SbCoSe3 (P4mm)

This crystal was built from SbCoO3 (P4mm; itself made from BiCoO3 by substitution) by replacing O by Se.

The geometry is from PBEsol (Quantum ESPRESSO, 40 Ry cutoff) under symmetry constraints. Values from revPBE (VASP) follow a separate relaxation.

Computing times, on virtual CPUs of a shared server
Method | k-points | One run
PBEsol (Quantum ESPRESSO) | 8×8×7 | 1.8 min on 2 CPUs
revPBE (VASP) | 8×8×7 | not given
r2SCAN (VASP) | 8×8×7 | not given
One run is the wall time to compute the 5-atom cell from scratch, at fixed geometry with those k-points, plus any analysis of its bands, orbitals and charges, which differs between methods.

The cell's proportions changed by 31% as it relaxed. A machine-learned potential finds that this structure, once disturbed, distorts and gains at least 46 meV per atom. The density of states is a broadened average over interpolated bands, and can be 20% or more from the value at the Fermi level itself. The properties listed below are for a state with no moment on Co.

The crystal is tetragonal (P4mm). Its primitive cell in POSCAR format:
SbCoSe3
1.0
4.1873 0 0
0 4.1873 0
0 0 6.1899
Se Co Sb
3 1 1
Direct
0.5 0 0.7141
0.5 0.5 0.1962
0 0.5 0.7141
0.5 0.5 0.5625
0 0 0.0416

Formation energy (eV/atom): PBEsol gives −0.052, revPBE gives 0.028
Volume per atom (Å³): PBEsol gives 21.71, revPBE gives 23.96
Density of states at E_F (states/eV per atom): PBEsol gives 0.81, revPBE gives 0.90

It has no band gap in PBEsol, and the states at the Fermi level are mainly Se p and Co d. The machine-learned potential PET-OMAD-S has no result, as it relaxes the crystal to another structure.